Relaxed structures: YS

In YS, every S atom was replaced by P or Se. Each began in the structure of YS, and the atoms and the lattice relaxed within its symmetry.

YP (Fm-3m), relaxed in PBEsol (VASP):
{"group": "Fm-3m", "cell": {"a": 5.603}, "sites": [["P", "4a", 0, 0, 0], ["Y", "4b", 0, 0, 0.5]]}
